Relaxed structures: WO3

A uniaxial stress strained WO3 along [001]. Positive strain is tensile. The atoms and the rest of the lattice relaxed, so that the only stress is the imposed one.

WO3 (Pbcn), relaxed in HSE06:
{"group": "Pbcn", "cell": {"a": 7.589, "b": 7.701, "c": 7.551}, "sites": [["O", "8d", 0.003, 0.2435, 0.0147], ["O", "8d", 0.2334, 0.2475, 0.7542], ["O", "8d", 0.2472, 0.4963, 0.5038], ["W", "8d", 0.2285, 0.2233, 0.5182]]}

WO3 (Pbcn), relaxed in r2SCAN:
{"group": "Pbcn", "cell": {"a": 7.486, "b": 7.716, "c": 7.454}, "sites": [["O", "8d", 0.0037, 0.2198, 0.0379], ["O", "8d", 0.2115, 0.2442, 0.7543], ["O", "8d", 0.2223, 0.4949, 0.5028], ["W", "8d", 0.2308, 0.2189, 0.5122]]}

WO3 (Pbcn), +1.2% uniaxial strain along [001], relaxed in HSE06:
{"group": "Pbcn", "cell": {"a": 7.409, "b": 7.812, "c": 7.647}, "sites": [["O", "8d", 0.0003, 0.2446, 0.5129], ["O", "8d", 0.2362, 0.2456, 0.2596], ["O", "8d", 0.2449, 0.4961, 0.0143], ["W", "8d", 0.2459, 0.2189, 0.0305]]}

WO3 (Pbcn), +1.2% uniaxial strain along [001], relaxed in PBEsol:
{"group": "Pbcn", "cell": {"a": 7.434, "b": 7.744, "c": 7.606}, "sites": [["O", "8d", 0.0008, 0.2336, 0.5271], ["O", "8d", 0.2215, 0.2455, 0.2588], ["O", "8d", 0.2337, 0.4945, 0.0103], ["W", "8d", 0.2424, 0.2218, 0.0256]]}

WO3 (Pbcn), +1.2% uniaxial strain along [001], relaxed in r2SCAN:
{"group": "Pbcn", "cell": {"a": 7.343, "b": 7.79, "c": 7.552}, "sites": [["O", "8d", 0.0001, 0.2218, 0.9638], ["O", "8d", 0.2127, 0.2426, 0.2592], ["O", "8d", 0.2195, 0.4949, 0.0118], ["W", "8d", 0.2468, 0.2175, 0.0264]]}

WO3 (Pbcn), +2.4% uniaxial strain along [001], relaxed in HSE06:
{"group": "Pbcn", "cell": {"a": 7.714, "b": 7.452, "c": 7.737}, "sites": [["O", "8d", 0.0038, 0.2366, 0.9937], ["O", "8d", 0.2363, 0.499, 0.0059], ["O", "8d", 0.2389, 0.2503, 0.2513], ["W", "8d", 0.2218, 0.2541, 0.4779]]}

WO3 (Pbcn), +2.4% uniaxial strain along [001], relaxed in PBEsol:
{"group": "Pbcn", "cell": {"a": 7.706, "b": 7.49, "c": 7.696}, "sites": [["O", "8d", 0.0052, 0.24, 0.0111], ["O", "8d", 0.2355, 0.2496, 0.7514], ["O", "8d", 0.2401, 0.4994, 0.9966], ["W", "8d", 0.2235, 0.2513, 0.5197]]}

WO3 (Pbcn), +2.4% uniaxial strain along [001], relaxed in r2SCAN:
{"group": "Pbcn", "cell": {"a": 7.684, "b": 7.425, "c": 7.642}, "sites": [["O", "8d", 0.0051, 0.2168, 0.0249], ["O", "8d", 0.2172, 0.4983, 0.9941], ["O", "8d", 0.2217, 0.247, 0.7498], ["W", "8d", 0.2179, 0.2531, 0.5169]]}

WO3 (Pbcn), +3.6% uniaxial strain along [001], relaxed in HSE06:
{"group": "Pbcn", "cell": {"a": 7.405, "b": 7.723, "c": 7.828}, "sites": [["O", "8d", 0.0001, 0.2464, 0.4991], ["O", "8d", 0.2461, 0.4964, 0.0139], ["O", "8d", 0.2491, 0.2546, 0.7581], ["W", "8d", 0.2497, 0.2768, 0.536]]}

WO3 (Pbcn), +3.6% uniaxial strain along [001], relaxed in PBEsol:
{"group": "Pbcn", "cell": {"a": 7.432, "b": 7.667, "c": 7.786}, "sites": [["O", "8d", 0.0001, 0.2264, 0.9985], ["O", "8d", 0.2253, 0.4951, 0.012], ["O", "8d", 0.2489, 0.2465, 0.2594], ["W", "8d", 0.2466, 0.2739, 0.5326]]}

WO3 (Pbcn), +3.6% uniaxial strain along [001], relaxed in r2SCAN:
{"group": "Pbcn", "cell": {"a": 7.359, "b": 7.694, "c": 7.731}, "sites": [["O", "8d", 0.0002, 0.2181, 0.9777], ["O", "8d", 0.2162, 0.4953, 0.0129], ["O", "8d", 0.2265, 0.2433, 0.2595], ["W", "8d", 0.2492, 0.2218, 0.033]]}

WO3 (Pbcn), +3.6% uniaxial strain along [001], other dimensions held, relaxed in HSE06:
{"group": "Pbcn", "cell": {"a": 7.569, "b": 7.723, "c": 7.828}, "sites": [["O", "8d", 0.0009, 0.2509, 0.4991], ["O", "8d", 0.2482, 0.2537, 0.2531], ["O", "8d", 0.2491, 0.4985, 0.5072], ["W", "8d", 0.2363, 0.2738, 0.03]]}

WO3 (Pbcn), +3.6% uniaxial strain along [001], other dimensions held, relaxed in r2SCAN:
{"group": "Pbcn", "cell": {"a": 7.528, "b": 7.686, "c": 7.731}, "sites": [["O", "8d", 0.0021, 0.2501, 0.5056], ["O", "8d", 0.2422, 0.2532, 0.257], ["O", "8d", 0.2485, 0.4957, 0.5081], ["W", "8d", 0.237, 0.2744, 0.0288]]}
